Relaxed structures from a DFT study of interstitial Ta in Si3N4 (P31c)

They can include metastable forms and reference structures, such as a clean host or a free molecule. Learned potentials proposed many of the starting structures, and made any amorphous part.

A periodic cell (N48Si36Ta, charge -4, atomic moments summing to 0.6 μB), relaxed in r2SCAN:
85
Lattice="3.8763 -6.7139 5.6197 -7.7525 0 5.6197 -3.8763 -6.7139 -5.6197" pbc="T T T"
Si -5.427 -6.989 -4.039
N -3.694 -6.766 -4.014
N -2.649 -8.974 -2.664
N -6.377 -6.858 -2.558
N -2.639 -4.504 -2.634
N -5.04 -9.357 -1.357
N -8.754 -6.485 -1.355
N -1.045 -6.374 -1.367
Si -3.561 -8.446 -1.299
N -3.882 -6.712 -1.25
N -5.635 -4.445 -1.279
N -1.106 -2.622 -1.308
Si -5.531 -6.157 -1.227
Si -2.59 -5.559 -1.239
N -1.612 -10.999 -1.135
Si -6.145 -9.627 -0.064
Si -7.946 -7.308 -0.07
Si -0.218 -7.178 -0.051
Si -5.27 -3.301 -0.079
Si -2.279 -2.83 -0.015
N -2.742 -8.824 0.124
Si -1.366 -9.944 0.239
N -6.331 -6.752 0.184
N -2.659 -4.559 0.163
N -1.177 -6.999 1.405
N -1.46 -11.808 1.526
Si 0.267 -11.635 1.516
N -5.573 -9.043 1.485
Si -2.668 -7.874 1.549
N -8.704 -7.1 1.488
N -5.032 -4.062 1.479
N -1.667 -2.256 1.483
Si -10.254 -7.93 1.615
Si -5.519 -7.308 1.596
N -3.934 -6.674 1.565
Si -3.562 -4.999 1.578
Ta 0.014 -8.983 2.08
N -0.045 -4.56 2.446
N -7.715 -4.493 2.445
N -3.82 -11.202 2.482
Si -2.087 -10.502 2.646
Si -7.956 -6.184 2.743
Si -1.335 -3.446 2.704
Si -4.053 -12.896 2.753
Si -5.143 -10.162 2.775
Si -0.088 -6.388 2.769
Si 1.599 -4.067 2.828
Si -6.155 -3.801 2.754
Si -9.039 -3.439 2.786
N -2.949 -8.805 2.945
N 1.728 -6.074 2.943
N -6.45 -11.346 2.951
N -6.323 -6.702 2.994
N -2.66 -4.583 2.969
N -6.541 -2.126 2.963
N -5.1 -9.332 4.326
N -1.023 -6.401 4.309
N -5.532 -4.373 4.268
Si -6.362 -12.338 4.37
Si -3.646 -8.399 4.409
N -3.887 -6.679 4.423
Si -5.494 -6.098 4.4
Si -2.536 -5.589 4.374
Si -7.401 -1.687 4.418
Si 2.356 -5.993 4.513
N -0.024 -9.005 5.203
N -3.836 -2.267 5.228
N -7.722 -8.86 5.329
Si -0.214 -7.305 5.525
Si -6.202 -9.673 5.62
N 1.449 -6.902 5.643
Si -5.177 -3.289 5.581
N -6.402 -11.373 5.746
N -2.651 -8.827 5.764
N -6.344 -6.602 5.779
N -2.643 -4.591 5.775
N -6.444 -2.143 5.762
N -5.444 -9.041 7.101
N -1.004 -7.052 7.08
N -4.968 -4.066 7.104
Si -2.576 -7.821 7.183
N -3.892 -6.731 7.199
Si -3.539 -5.042 7.203
Si -5.678 -7.233 7.295
N -3.813 -6.71 10.06

A periodic cell (N48Si36Ta, charge +4, net moment 1 μB), relaxed in HSE06:
85
Lattice="3.8763 -6.7139 5.6197 -7.7525 0 5.6197 -3.8763 -6.7139 -5.6197" pbc="T T T"
N -3.856 -6.723 -3.975
N -2.473 -8.88 -2.556
N -6.319 -6.693 -2.597
N -2.598 -4.629 -2.599
N -1.625 -11.088 -1.319
N -4.998 -9.34 -1.284
N -8.795 -6.368 -1.285
N -1.046 -6.406 -1.271
N -5.544 -4.401 -1.287
N -1.169 -2.601 -1.285
Si -3.534 -8.41 -1.155
N -3.866 -6.728 -1.172
Si -5.491 -6.128 -1.185
Si -2.58 -5.579 -1.151
Si -6.191 -9.62 -0.059
Si -7.958 -7.269 -0.061
Si -1.383 -10.006 0.019
Si -0.231 -7.219 0.007
Si -5.216 -3.277 0.001
Si -2.305 -2.884 0.001
N -2.629 -8.841 0.23
N -6.336 -6.734 0.199
N -2.674 -4.574 0.226
N -1.128 -10.776 1.531
N -1.015 -7.081 1.534
N -5.058 -4.125 1.526
N -1.663 -2.306 1.528
N -5.8 -9.02 1.619
Si -10.347 -7.87 1.609
N -8.67 -7.23 1.618
Si -5.521 -7.246 1.617
N -3.896 -6.727 1.648
Si -3.577 -5.01 1.638
Si -1.631 -0.578 1.631
Si 0.324 -11.726 1.658
Si -2.57 -7.846 1.655
N -3.86 -11.206 2.465
N -7.755 -4.459 2.468
N -0.058 -4.491 2.464
Si -4.077 -12.897 2.795
Si -2.286 -10.543 2.818
Si -5.12 -10.15 2.837
Si -0.245 -6.188 2.815
Si -8.017 -6.089 2.835
Si 1.48 -3.925 2.804
Si -6.181 -3.806 2.791
Si -9.113 -3.426 2.821
Si -1.402 -3.441 2.797
Ta -7.803 -9.057 2.882
N -2.723 -8.872 3.014
N 1.433 -6.613 3.007
N -2.659 -4.599 3.032
N -6.542 -2.131 3.029
N -6.598 -11.12 3.067
N -6.445 -6.861 3.068
N -1.044 -6.426 4.332
N -5.597 -4.444 4.33
N -5.019 -9.327 4.356
Si -2.568 -5.609 4.433
Si -7.452 -1.694 4.433
Si -6.452 -12.278 4.471
Si -3.539 -8.408 4.471
N -3.893 -6.721 4.452
Si -5.519 -6.176 4.463
Si 2.259 -6.147 4.455
N -7.75 -8.956 5.078
N 0.003 -8.947 5.331
N -3.881 -2.246 5.261
Si -5.242 -3.267 5.546
Si -6.132 -9.617 5.637
Si -0.227 -7.263 5.619
N -2.62 -8.829 5.843
N -6.342 -6.745 5.85
N 1.423 -6.714 5.831
N -2.658 -4.581 5.823
N -6.514 -2.128 5.821
N -6.543 -11.279 5.852
N -1.041 -6.991 7.149
N -5.619 -9.015 7.164
Si -3.516 -5.043 7.226
N -4.939 -3.938 7.22
Si -2.546 -7.84 7.259
Si -5.511 -7.287 7.274
N -3.874 -6.705 7.271
N -3.864 -6.697 10.065

A periodic cell (N48Si36Ta, charge +3, net moment 2 μB), relaxed in HSE06:
85
Lattice="3.8763 -6.7139 5.6197 -7.7525 0 5.6197 -3.8763 -6.7139 -5.6197" pbc="T T T"
N -3.88 -6.713 -3.974
N -2.524 -8.875 -2.572
N -6.327 -6.715 -2.584
N -2.605 -4.622 -2.604
N -1.714 -11.142 -1.265
N -5.01 -9.337 -1.283
N -8.796 -6.386 -1.283
N -1.041 -6.378 -1.265
N -5.543 -4.404 -1.289
N -1.172 -2.601 -1.288
Si -3.535 -8.41 -1.163
N -3.868 -6.725 -1.172
Si -5.494 -6.132 -1.183
Si -2.579 -5.574 -1.155
Si -1.368 -10.006 -0.015
Si -6.156 -9.63 -0.022
Si -7.968 -7.232 -0.023
Si -0.23 -7.245 -0.015
Si -5.219 -3.283 0.002
Si -2.306 -2.88 0.002
N -2.621 -8.834 0.218
N -6.332 -6.725 0.209
N -2.677 -4.568 0.223
N -1.123 -10.761 1.524
N -1.006 -7.081 1.524
N -5.054 -4.12 1.533
N -1.663 -2.317 1.533
Si 0.317 -11.72 1.646
N -5.682 -9.023 1.604
Si -10.366 -7.855 1.62
Si -2.557 -7.848 1.646
Si -5.497 -7.243 1.62
N -8.732 -7.125 1.603
N -3.875 -6.717 1.646
Si -3.568 -5.004 1.64
Si -1.64 -0.589 1.64
N -3.843 -11.216 2.475
N -0.04 -4.498 2.475
N -7.753 -4.436 2.475
Ta -7.756 -8.954 2.653
Si -4.078 -12.9 2.8
Si -2.276 -10.537 2.81
Si -5.121 -10.17 2.839
Si -0.236 -6.194 2.81
Si -8.019 -6.066 2.839
Si 1.504 -3.914 2.84
Si -6.177 -3.798 2.801
Si -1.381 -3.452 2.8
Si -9.124 -3.418 2.81
N -6.563 -11.178 3.047
N -2.702 -8.866 3.016
N -6.425 -6.81 3.046
N 1.424 -6.66 3.015
N -2.653 -4.596 3.036
N -6.533 -2.124 3.036
N -1.044 -6.43 4.331
N -5.582 -4.427 4.337
N -5.005 -9.343 4.355
N -3.891 -6.721 4.448
Si -2.565 -5.61 4.437
Si -7.454 -1.694 4.436
Si -6.46 -12.286 4.457
Si -3.539 -8.413 4.465
Si -5.518 -6.168 4.457
Si 2.235 -6.162 4.465
N -7.754 -8.954 5.05
N -0.003 -8.954 5.328
N -3.879 -2.24 5.45
Si -6.161 -9.612 5.605
Si -0.235 -7.272 5.621
Si -5.263 -3.287 5.597
N -6.549 -11.282 5.838
N -2.618 -8.831 5.842
N -6.342 -6.747 5.838
N 1.412 -6.75 5.843
N -2.66 -4.587 5.829
N -6.52 -2.123 5.829
N -5.629 -9.022 7.144
N -1.043 -6.998 7.152
Si -3.525 -5.051 7.24
N -4.975 -4.001 7.223
Si -2.552 -7.841 7.259
Si -5.519 -7.295 7.266
N -3.881 -6.718 7.265
N -3.876 -6.704 10.068

A periodic cell (N48Si36Ta, charge +2, net moment 1 μB), relaxed in HSE06:
85
Lattice="3.8763 -6.7139 5.6197 -7.7525 0 5.6197 -3.8763 -6.7139 -5.6197" pbc="T T T"
N -3.878 -6.717 -3.976
N -2.569 -8.877 -2.582
N -6.326 -6.707 -2.589
N -2.62 -4.613 -2.599
N -1.721 -11.137 -1.265
N -5.031 -9.33 -1.277
N -8.792 -6.396 -1.287
N -5.545 -4.4 -1.288
N -1.175 -2.602 -1.289
Si -3.546 -8.412 -1.166
N -3.87 -6.721 -1.171
N -1.038 -6.365 -1.248
Si -5.495 -6.129 -1.183
Si -2.575 -5.573 -1.156
Si -1.358 -9.998 -0.018
Si -6.15 -9.643 0.017
Si -0.227 -7.26 -0.018
Si -7.974 -7.218 -0.003
Si -5.218 -3.28 0.003
Si -2.305 -2.879 0.002
N -2.622 -8.832 0.213
N -6.329 -6.722 0.208
N -2.681 -4.563 0.222
N -1.132 -10.772 1.522
N -1.005 -7.076 1.525
N -5.054 -4.115 1.533
N -1.673 -2.317 1.536
Si 0.316 -11.723 1.643
N -5.599 -9.02 1.584
Si -10.35 -7.861 1.621
Si -2.554 -7.846 1.641
Si -5.486 -7.247 1.621
N -8.76 -7.069 1.584
N -3.865 -6.708 1.64
Si -3.568 -5 1.64
Si -1.635 -0.587 1.638
N -3.85 -11.206 2.489
Ta -7.745 -8.99 2.468
N -7.756 -4.455 2.495
N -0.054 -4.501 2.492
Si -4.079 -12.89 2.8
Si -2.28 -10.534 2.808
Si -0.234 -6.197 2.808
Si -8.012 -6.107 2.848
Si 1.495 -3.905 2.836
Si -6.185 -3.806 2.803
Si -9.121 -3.428 2.809
Si -1.386 -3.447 2.811
Si -5.139 -10.156 2.851
N -6.55 -11.201 3.044
N -2.688 -8.86 3.018
N -6.394 -6.786 3.035
N 1.425 -6.668 3.014
N -2.66 -4.593 3.038
N -6.539 -2.126 3.029
N -1.041 -6.437 4.329
N -5.573 -4.417 4.337
N -4.99 -9.35 4.373
N -3.885 -6.722 4.444
Si -2.562 -5.612 4.435
Si -7.458 -1.692 4.431
Si -6.456 -12.286 4.454
Si -3.536 -8.414 4.464
Si -5.511 -6.162 4.452
Si 2.235 -6.155 4.459
N -7.752 -8.956 5.099
N -0.001 -8.954 5.324
Si -6.169 -9.603 5.607
Si -0.233 -7.273 5.621
Si -5.285 -3.295 5.625
N -3.883 -2.244 5.559
N -6.548 -11.283 5.837
N -2.61 -8.823 5.841
N 1.415 -6.751 5.838
N -6.336 -6.749 5.832
N -2.651 -4.601 5.824
N -6.534 -2.122 5.822
N -5.612 -9.022 7.148
N -1.034 -7.003 7.154
Si -3.536 -5.015 7.241
N -5.041 -4.077 7.198
Si -2.553 -7.833 7.259
Si -5.507 -7.291 7.26
N -3.872 -6.708 7.264
N -3.878 -6.702 10.066

A periodic cell (N48Si36Ta, charge +1), relaxed in HSE06:
85
Lattice="3.8763 -6.7139 5.6197 -7.7525 0 5.6197 -3.8763 -6.7139 -5.6197" pbc="T T T"
N -3.873 -6.728 -3.977
N -2.573 -8.862 -2.574
N -6.323 -6.705 -2.593
N -2.623 -4.61 -2.602
N -5.033 -9.335 -1.278
N -8.787 -6.406 -1.279
N -5.541 -4.393 -1.289
N -1.182 -2.605 -1.289
N -1.73 -11.15 -1.245
Si -3.551 -8.416 -1.166
N -3.866 -6.721 -1.173
N -1.04 -6.36 -1.246
Si -5.488 -6.123 -1.192
Si -2.577 -5.571 -1.158
Si -1.353 -9.995 -0.016
Si -6.153 -9.649 0.023
Si -0.229 -7.264 -0.016
Si -7.954 -7.218 0.022
Si -5.219 -3.279 0.004
Si -2.308 -2.882 0.005
N -2.623 -8.829 0.216
N -6.317 -6.704 0.194
N -2.69 -4.565 0.224
N -1.139 -10.783 1.522
N -1.017 -7.056 1.523
N -5.054 -4.104 1.538
N -1.676 -2.326 1.538
Si 0.312 -11.736 1.641
N -5.551 -9.034 1.56
Si -10.317 -7.87 1.618
Si -2.568 -7.836 1.642
Si -5.534 -7.276 1.619
N -8.787 -7.003 1.559
N -3.891 -6.715 1.642
Si -3.579 -5.013 1.642
Si -1.625 -0.594 1.641
Ta -7.758 -8.954 2.385
N -3.857 -11.203 2.506
N -7.758 -4.454 2.507
N -0.023 -4.493 2.507
Si -4.081 -12.886 2.813
Si -2.286 -10.537 2.807
Si -5.171 -10.155 2.846
Si -0.23 -6.187 2.808
Si -8.007 -6.116 2.846
Si 1.541 -3.879 2.847
Si -6.186 -3.809 2.812
Si -1.368 -3.455 2.813
Si -9.121 -3.427 2.807
N -6.55 -11.226 3.046
N -2.681 -8.858 3.018
N -6.389 -6.773 3.046
N 1.421 -6.683 3.018
N -2.646 -4.605 3.027
N -6.545 -2.127 3.026
N -1.035 -6.438 4.331
N -5.57 -4.407 4.342
N -4.989 -9.354 4.375
N -3.889 -6.725 4.446
Si -2.561 -5.62 4.429
Si -7.464 -1.692 4.429
Si -6.448 -12.297 4.454
Si -3.537 -8.417 4.462
Si 2.231 -6.161 4.462
Si -5.514 -6.15 4.455
N -7.754 -8.955 5.131
N -0.002 -8.954 5.325
N -3.879 -2.24 5.54
Si -6.177 -9.602 5.604
Si -0.232 -7.274 5.625
Si -5.28 -3.282 5.644
N -6.553 -11.284 5.835
N -2.609 -8.821 5.843
N 1.417 -6.763 5.843
N -6.338 -6.747 5.835
N -2.647 -4.611 5.813
N -6.545 -2.122 5.813
N -5.603 -9.024 7.143
N -1.028 -7.006 7.159
Si -3.536 -5.002 7.237
N -5.053 -4.111 7.181
Si -2.554 -7.827 7.261
Si -5.503 -7.29 7.26
N -3.871 -6.706 7.262
N -3.882 -6.704 10.066

A periodic cell (N48Si36Ta, net moment 1 μB), relaxed in HSE06:
85
Lattice="3.8763 -6.7139 5.6197 -7.7525 0 5.6197 -3.8763 -6.7139 -5.6197" pbc="T T T"
N -3.896 -6.731 -3.979
N -2.59 -8.859 -2.586
N -6.331 -6.698 -2.597
N -2.654 -4.605 -2.593
N -5.041 -9.324 -1.275
N -8.79 -6.402 -1.298
N -5.552 -4.395 -1.292
N -1.2 -2.617 -1.303
N -1.73 -11.153 -1.242
Si -3.551 -8.411 -1.166
N -3.867 -6.718 -1.178
N -1.025 -6.355 -1.225
Si -5.49 -6.126 -1.189
Si -2.56 -5.578 -1.165
Si -1.355 -10.003 -0.008
Si -6.169 -9.623 0.036
Si -0.209 -7.261 -0.017
Si -7.963 -7.194 0.025
Si -5.219 -3.289 0.008
Si -2.313 -2.892 -0.002
N -2.625 -8.838 0.215
N -6.315 -6.702 0.195
N -2.691 -4.57 0.221
N -1.151 -10.795 1.528
N -0.999 -7.062 1.53
N -8.865 -6.931 1.491
N -5.041 -4.098 1.539
N -1.691 -2.328 1.537
Si 0.308 -11.745 1.644
N -5.59 -9.014 1.584
Si -10.328 -7.869 1.591
Si -2.556 -7.836 1.634
N -3.866 -6.723 1.625
Si -3.576 -5.021 1.642
Si -1.637 -0.596 1.639
Si -5.538 -7.252 1.652
Ta -7.876 -8.899 2.355
N -3.871 -11.197 2.497
N -7.77 -4.522 2.53
N -0.019 -4.486 2.518
Si -4.09 -12.885 2.801
Si -2.297 -10.534 2.807
Si -5.191 -10.152 2.843
Si -0.215 -6.183 2.805
Si -6.196 -3.881 2.828
Si 1.56 -3.879 2.839
Si -9.11 -3.475 2.801
Si -1.368 -3.453 2.815
Si -7.929 -6.262 2.857
N -6.556 -11.238 3.041
N -2.68 -8.853 3.017
N 1.428 -6.697 3.017
N -6.178 -6.475 3.025
N -2.637 -4.61 3.03
N -6.568 -2.17 3.009
N -1.013 -6.43 4.333
N -5.003 -9.344 4.367
Si -2.529 -5.604 4.444
N -5.532 -4.342 4.387
Si -7.479 -1.715 4.406
Si -6.455 -12.305 4.451
Si -3.542 -8.41 4.457
N -3.838 -6.711 4.485
Si 2.234 -6.164 4.457
Si -5.44 -6.066 4.498
N -7.76 -8.961 5.171
N -0.005 -8.961 5.315
N -3.893 -2.216 5.546
Si -6.18 -9.606 5.609
Si -0.229 -7.285 5.621
Si -5.297 -3.244 5.694
N -6.568 -11.289 5.83
N -2.611 -8.834 5.831
N -6.309 -6.761 5.822
N 1.414 -6.768 5.836
N -2.631 -4.594 5.829
N -6.601 -2.132 5.806
N -5.592 -9.042 7.147
N -5.101 -4.222 7.143
N -1.03 -7.023 7.153
Si -3.55 -5.017 7.233
Si -2.554 -7.861 7.262
Si -5.493 -7.305 7.257
N -3.857 -6.728 7.271
N -3.884 -6.718 10.057

A periodic cell (N48Si36Ta, charge -1), relaxed in HSE06:
85
Lattice="3.8763 -6.7139 5.6197 -7.7525 0 5.6197 -3.8763 -6.7139 -5.6197" pbc="T T T"
N -3.892 -6.747 -3.984
N -2.686 -8.894 -2.58
N -6.288 -6.831 -2.597
N -2.611 -4.648 -2.598
N -1.707 -11.147 -1.258
N -5.046 -9.374 -1.267
N -1.017 -6.409 -1.272
N -5.385 -4.489 -1.346
N -1.16 -2.683 -1.275
Si -3.572 -8.461 -1.156
N -3.865 -6.776 -1.155
N -8.857 -6.494 -1.206
Si -5.504 -6.195 -1.22
Si -2.574 -5.625 -1.153
Si -1.373 -10.007 0.006
Si -6.187 -9.656 0.005
Si -0.223 -7.263 0.011
Si -2.35 -2.938 -0.004
Si -8.009 -7.328 0.052
Si -5.449 -3.271 0.066
N -2.644 -8.854 0.233
N -6.376 -6.682 0.233
N -2.643 -4.635 0.234
N -1.152 -10.831 1.519
N -5.565 -9.046 1.53
N -1.032 -7.007 1.523
N -1.671 -2.38 1.514
Si -2.559 -7.826 1.64
N -8.796 -7.088 1.582
N -3.889 -6.722 1.637
N -4.982 -4.067 1.61
Si -1.658 -0.649 1.59
Si 0.309 -11.764 1.653
Si -10.341 -7.879 1.659
Si -5.507 -7.298 1.651
Si -3.559 -5.015 1.651
N -7.752 -4.505 2.377
N -0.004 -4.499 2.496
N -3.833 -11.163 2.755
Si -7.981 -6.19 2.817
Si -0.242 -6.176 2.835
Si 1.555 -3.865 2.826
Si -6.176 -3.829 2.802
Si -9.105 -3.465 2.804
Si -1.358 -3.482 2.812
Si -2.218 -10.486 2.866
Si -5.255 -10.155 2.85
Si -3.991 -12.885 2.977
N -6.531 -11.314 3.04
N -2.597 -8.814 3.019
N -6.344 -6.72 3.033
N 1.399 -6.699 3.028
N -2.622 -4.645 3.045
N -6.584 -2.144 3.026
N -5.064 -9.35 4.381
N -1.015 -6.389 4.357
N -5.615 -4.432 4.354
Si -6.48 -12.321 4.453
N -3.885 -6.792 4.459
Si -5.48 -6.185 4.451
Si 2.173 -6.185 4.491
Si -2.58 -5.664 4.459
Si -7.471 -1.722 4.464
Si -3.412 -8.59 4.572
Ta -3.699 -11.181 5.133
N -0.039 -9.051 5.337
N -7.784 -8.96 5.318
N -3.881 -2.28 5.333
Si -5.25 -3.308 5.623
Si -6.219 -9.578 5.65
Si -0.429 -7.394 5.684
N -2.238 -8.273 5.832
N -6.325 -6.773 5.838
N 1.344 -6.829 5.831
N -2.692 -4.615 5.845
N -6.514 -2.133 5.838
N -6.485 -11.302 5.861
N -5.588 -9.026 7.178
N -5.058 -4.102 7.162
Si -5.51 -7.29 7.283
N -0.956 -6.906 7.32
N -3.899 -6.686 7.346
Si -3.589 -5.008 7.273
Si -2.484 -7.686 7.39
N -3.925 -6.731 10.107

A periodic cell (N48Si36Ta, charge -2, net moment 1 μB), relaxed in HSE06:
85
Lattice="3.8763 -6.7139 5.6197 -7.7525 0 5.6197 -3.8763 -6.7139 -5.6197" pbc="T T T"
N -3.827 -6.766 -3.959
N -2.628 -8.884 -2.599
N -6.276 -6.695 -2.6
N -2.666 -4.623 -2.551
N -1.647 -11.124 -1.281
N -4.997 -9.336 -1.297
N -8.7 -6.351 -1.27
N -0.964 -6.365 -1.33
N -5.534 -4.403 -1.277
N -1.139 -2.6 -1.259
Si -3.529 -8.424 -1.185
N -3.822 -6.724 -1.154
Si -5.451 -6.145 -1.173
Si -2.498 -5.587 -1.179
Si -1.398 -9.997 -0.019
Si -6.133 -9.604 -0.015
Si -7.923 -7.279 -0.016
Si -0.185 -7.205 -0.038
Si -5.108 -3.288 -0.004
Si -2.238 -2.89 0.022
N -2.673 -8.856 0.232
N -6.271 -6.765 0.206
N -2.614 -4.576 0.213
N -1.046 -6.871 1.438
N -1.159 -10.896 1.473
N -5.51 -9.044 1.507
N -8.73 -7.058 1.513
N -4.915 -4.073 1.531
Si -10.258 -7.878 1.631
Si -2.48 -7.809 1.601
Si -5.449 -7.319 1.645
N -3.827 -6.72 1.645
Si -3.482 -5.026 1.643
N -1.642 -2.325 1.551
Si -1.58 -0.594 1.634
Si 0.339 -11.777 1.672
N 0.791 -8.814 2.139
N -7.54 -4.592 2.277
N -3.794 -11.198 2.417
N 0.056 -4.492 2.488
Si -4.039 -12.858 2.784
Si -2.235 -10.528 2.779
Si -5.135 -10.159 2.8
Si -7.888 -6.162 2.763
Si -0.096 -6.214 2.752
Si 1.632 -3.874 2.792
Si -6.107 -3.85 2.794
Si -1.281 -3.461 2.805
N 1.589 -6.583 2.945
N -6.43 -11.302 3.021
N -2.451 -8.816 2.981
N -6.265 -6.775 3.042
N -2.562 -4.602 3.027
N -6.386 -2.141 3.059
N -4.754 -9.39 4.237
Si -3.429 -8.378 4.347
N -0.939 -6.424 4.308
N -5.506 -4.438 4.331
N -3.783 -6.701 4.432
Si 2.329 -6.145 4.408
Si -2.47 -5.591 4.443
Si -7.391 -1.723 4.414
Si -6.38 -12.252 4.469
Si -5.449 -6.187 4.457
N -7.885 -8.905 5.2
N 0.076 -8.945 5.319
N -3.83 -2.246 5.274
Si -0.143 -7.257 5.605
Si -5.176 -3.294 5.595
N -2.546 -8.848 5.828
N 1.502 -6.753 5.813
N -6.294 -6.743 5.826
N -2.599 -4.573 5.823
N -6.465 -2.144 5.819
N -6.493 -11.29 5.905
Si -6.601 -9.428 6.18
Ta -4.392 -10.062 6.293
N -0.961 -7.022 7.136
N -4.957 -4.071 7.139
Si -5.415 -7.574 7.194
Si -2.524 -7.828 7.28
N -3.795 -6.691 7.253
Si -3.498 -5.02 7.258
Si -5.678 -9.794 8.391
N -3.785 -6.714 10.078

A periodic cell (N48Si36Ta, charge -3), relaxed in HSE06:
85
Lattice="3.8763 -6.7139 5.6197 -7.7525 0 5.6197 -3.8763 -6.7139 -5.6197" pbc="T T T"
N -3.889 -6.741 -3.984
N -6.391 -6.815 -2.695
N -2.691 -8.888 -2.586
N -2.756 -4.577 -2.559
N -5.767 -4.575 -1.364
N -1.704 -11.13 -1.274
N -5.077 -9.378 -1.296
N -8.795 -6.412 -1.293
N -1.063 -6.429 -1.306
Si -5.514 -6.237 -1.314
N -1.168 -2.66 -1.305
Si -3.6 -8.461 -1.169
N -3.883 -6.768 -1.208
Si -2.589 -5.607 -1.167
Si -1.372 -10 0.007
Si -6.199 -9.604 0.025
Si -8.021 -7.371 -0.049
Si -0.253 -7.266 -0.023
N -6.346 -6.914 0.03
Si -2.291 -2.945 -0.013
N -2.661 -8.863 0.215
N -2.654 -4.608 0.213
Si -4.98 -3.127 0.463
Ta -6.577 -4.798 0.781
N -1.209 -10.837 1.52
N -5.633 -8.982 1.546
N -8.779 -7.141 1.509
N -1.051 -7.076 1.528
N -1.567 -2.364 1.464
Si -10.331 -7.881 1.644
Si -2.614 -7.853 1.65
Si -3.827 -4.94 1.568
Si -1.633 -0.65 1.586
Si 0.263 -11.745 1.657
Si -5.605 -7.065 1.697
N -3.896 -6.746 1.661
N -4.204 -3.091 2.071
N -7.993 -4.572 2.325
N -3.947 -11.2 2.414
N -0.024 -4.502 2.508
Si -4.117 -12.887 2.764
Si -2.37 -10.586 2.813
Si -5.262 -10.129 2.782
Si -7.916 -6.215 2.757
Si -0.294 -6.178 2.804
Si 1.534 -3.855 2.822
Si -5.671 -3.654 2.786
Si -9.167 -3.486 2.796
Si -1.436 -3.508 2.782
N -6.538 -11.315 3.04
N -2.7 -8.891 3.03
N 1.375 -6.697 3.049
N -2.595 -4.773 2.975
N -6.544 -2.105 3.067
N -6.422 -6.983 3.273
N -5.013 -9.413 4.381
N -1.05 -6.437 4.354
Si 2.226 -6.149 4.448
Si -2.594 -5.628 4.44
N -5.571 -4.439 4.384
Si -7.461 -1.745 4.446
Si -6.463 -12.32 4.45
Si -3.541 -8.459 4.483
N -3.906 -6.761 4.506
Si -5.548 -6.18 4.491
N 0.062 -8.917 5.208
N -7.775 -8.968 5.31
N -3.921 -2.323 5.281
Si -6.208 -9.618 5.624
Si -0.223 -7.269 5.604
Si -5.262 -3.329 5.646
N -6.593 -11.309 5.841
N 1.416 -6.732 5.827
N -2.694 -4.598 5.842
N -6.534 -2.156 5.839
N -2.62 -8.805 5.894
N -6.381 -6.706 5.909
N -1.081 -6.973 7.109
N -5.619 -9.029 7.158
N -5.059 -4.111 7.185
Si -2.591 -7.818 7.3
Si -5.557 -7.298 7.292
N -3.927 -6.711 7.311
Si -3.582 -5.022 7.268
N -3.9 -6.738 10.091

A periodic cell (N48Si36Ta, charge -5), relaxed in HSE06:
85
Lattice="3.8763 -6.7139 5.6197 -7.7525 0 5.6197 -3.8763 -6.7139 -5.6197" pbc="T T T"
N -3.695 -6.796 -3.96
N -6.269 -6.646 -2.656
N -2.879 -8.976 -2.594
N -2.701 -4.494 -2.534
N -8.726 -6.572 -1.409
N -1.789 -11.119 -1.286
N -1.036 -6.384 -1.337
N -1.152 -2.578 -1.297
N -5.053 -9.336 -1.246
N -3.877 -6.687 -1.172
Si -5.514 -6.137 -1.188
Si -2.551 -5.552 -1.209
N -5.712 -4.384 -1.172
Si -3.56 -8.416 -1.127
Si -0.239 -7.268 -0.051
Si -6.195 -9.605 0.016
Si -5.231 -3.229 0.01
Si -2.269 -2.86 -0.018
Si -1.126 -10.153 0.094
Si -8.103 -7.397 0.114
N -2.579 -8.783 0.18
N -6.312 -6.813 0.178
N -2.643 -4.553 0.222
Ta -8.247 -5.077 0.49
N -5.564 -9.035 1.54
N -1.035 -7.007 1.521
Si -10.498 -5.27 1.46
N -4.988 -4.034 1.542
N -1.674 -2.271 1.526
N -1.394 -10.732 1.63
Si -2.549 -7.865 1.608
Si -5.506 -7.294 1.632
N -3.868 -6.694 1.646
Si -3.537 -4.999 1.636
Si -1.489 -0.497 1.617
Si -10.249 -8.034 1.661
N -8.56 -7.947 1.839
N -0.049 -4.502 2.445
N -7.674 -4.22 2.447
N -3.959 -11.173 2.619
Si -8.112 -6.408 2.592
Si -9.134 -3.403 2.735
Si -4.065 -12.88 2.784
Si -2.39 -10.483 2.843
Si -0.233 -6.167 2.787
Si 1.523 -3.885 2.827
Si -6.138 -3.728 2.821
Si -1.316 -3.391 2.81
Si -5.295 -10.133 2.884
N -6.345 -6.651 2.974
N 1.42 -6.636 3.019
N -2.619 -4.567 3.031
N -6.549 -11.297 3.055
N -2.725 -8.779 3.066
N -6.411 -2.029 3.055
N -5.093 -9.204 4.335
N -1.023 -6.392 4.333
N -5.544 -4.392 4.309
Si -5.561 -6.116 4.403
Si 2.306 -6.1 4.437
Si -7.42 -1.672 4.424
Si -3.622 -8.355 4.459
N -3.899 -6.651 4.464
Si -2.563 -5.563 4.455
Si -6.361 -12.232 4.629
N -3.874 -2.332 5.221
N -7.709 -8.899 5.31
N 0.011 -8.935 5.293
Si -0.171 -7.242 5.593
Si -5.218 -3.321 5.618
N -7.391 -11.17 5.698
Si -6.149 -9.821 5.717
N -2.633 -8.771 5.841
N 1.48 -6.747 5.81
N -6.369 -6.63 5.82
N -6.524 -2.206 5.793
N -2.657 -4.586 5.862
N -0.996 -6.975 7.084
N -5.085 -4.165 7.14
N -5.642 -8.902 7.184
Si -5.54 -7.226 7.226
Si -2.535 -7.774 7.27
N -3.879 -6.692 7.251
Si -3.567 -4.999 7.303
N -3.842 -6.715 10.049
